Relaxed structures: GdSn3

A uniaxial stress strained GdSn3 along [110]. Positive strain is tensile. The atoms and the rest of the lattice relaxed, so that the only stress is the imposed one.

GdSn3 (P4/mmm), -0.5% uniaxial strain along [110], spin-polarized, relaxed in PBEsol:
{"group": "Cmmm", "cell": {"a": 6.542, "b": 6.571, "c": 4.66}, "sites": [["Gd", "2a", 0, 0, 0], ["Sn", "2b", 0, 0.5, 0], ["Sn", "4f", 0.25, 0.25, 0.5]]}

GdSn3 (P4/mmm), -0.5% uniaxial strain along [110], spin-polarized, relaxed in r2SCAN:
{"group": "Cmmm", "cell": {"a": 6.629, "b": 6.654, "c": 4.71}, "sites": [["Gd", "2a", 0, 0, 0], ["Sn", "2b", 0, 0.5, 0], ["Sn", "4f", 0.25, 0.25, 0.5]]}

GdSn3 (P4/mmm), -1% uniaxial strain along [110], spin-polarized, relaxed in PBEsol:
{"group": "Cmmm", "cell": {"a": 6.509, "b": 6.571, "c": 4.677}, "sites": [["Gd", "2a", 0, 0, 0], ["Sn", "2b", 0, 0.5, 0], ["Sn", "4f", 0.25, 0.25, 0.5]]}

GdSn3 (P4/mmm), -1% uniaxial strain along [110], spin-polarized, relaxed in r2SCAN:
{"group": "Cmmm", "cell": {"a": 6.596, "b": 6.645, "c": 4.736}, "sites": [["Gd", "2a", 0, 0, 0], ["Sn", "2b", 0, 0.5, 0], ["Sn", "4f", 0.25, 0.25, 0.5]]}

GdSn3 (P4/mmm), -1.5% uniaxial strain along [110], spin-polarized, relaxed in PBEsol:
{"group": "Cmmm", "cell": {"a": 6.476, "b": 6.571, "c": 4.693}, "sites": [["Gd", "2a", 0, 0, 0], ["Sn", "2b", 0, 0.5, 0], ["Sn", "4f", 0.25, 0.25, 0.5]]}

GdSn3 (P4/mmm), -1.5% uniaxial strain along [110], spin-polarized, relaxed in r2SCAN:
{"group": "Cmmm", "cell": {"a": 6.563, "b": 6.641, "c": 4.758}, "sites": [["Gd", "2a", 0, 0, 0], ["Sn", "2b", 0, 0.5, 0], ["Sn", "4f", 0.25, 0.25, 0.5]]}

GdSn3 (P4/mmm), -1.5% uniaxial strain along [110], other dimensions held, spin-polarized, relaxed in PBEsol:
{"group": "Cmmm", "cell": {"a": 6.476, "b": 6.574, "c": 4.643}, "sites": [["Gd", "2a", 0, 0, 0], ["Sn", "2b", 0, 0.5, 0], ["Sn", "4f", 0.25, 0.25, 0.5]]}

GdSn3 (P4/mmm), -1.5% uniaxial strain along [110], other dimensions held, spin-polarized, relaxed in r2SCAN:
{"group": "Cmmm", "cell": {"a": 6.563, "b": 6.663, "c": 4.686}, "sites": [["Gd", "2a", 0, 0, 0], ["Sn", "2b", 0, 0.5, 0], ["Sn", "4f", 0.25, 0.25, 0.5]]}
